Relaxed structures: MgGeO3

Films of MgGeO3 were cut with (001) or (100) faces. Each has the bulk's composition, and bare surfaces. Indices refer to the conventional cell of the ordered crystal (C2/m). The in-plane lattice was held at the bulk's, and all atoms relaxed.

The (001) surface of MgGeO3 (C2/m), 11.9 Å film, relaxed in PBE (VASP):
20
Lattice="3.04 0 0 -1.52 6.0591 0 0 0 23.3084" pbc="T T F"
O 0 2.147 6.491
O 0 5.843 6.974
Mg 1.52 4.769 7.264
Ge 1.52 1.549 7.398
O 1.52 3.211 8.431
O 0 1.198 8.964
Ge 0 2.942 9.786
O 0 4.733 10.049
Mg 1.52 5.861 10.444
O 1.52 2.471 10.9
O 0 0.179 12.409
Mg 1.52 2.848 12.865
O 0 3.977 13.259
Ge 0 5.768 13.522
O 1.52 1.452 14.344
O 1.52 5.498 14.878
Ge 0 1.101 15.911
Mg 1.52 3.941 16.044
O 0 2.866 16.334
O 1.52 0.503 16.818

The (100) surface of MgGeO3 (C2/m), 11.6 Å film, relaxed in PBE (VASP):
20
Lattice="3.04 0 0 0 6.1632 0 0 0 22.9313" pbc="T T F"
O 1.52 1.981 6.502
O 1.52 4.456 6.508
Ge 0 3.217 6.857
Mg 1.52 0.137 7.414
O 0 0.141 8.596
O 0 3.212 8.617
Mg 1.52 3.203 9.761
Ge 0 0.224 10.378
O 1.52 1.417 10.646
O 1.52 5.032 10.597
O 0 3.575 12.286
O 0 6.123 12.335
Ge 1.52 4.768 12.553
Mg 0 1.789 13.171
O 1.52 1.78 14.315
O 1.52 4.851 14.335
Mg 0 4.855 15.518
Ge 1.52 1.775 16.074
O 0 0.536 16.423
O 0 3.011 16.43
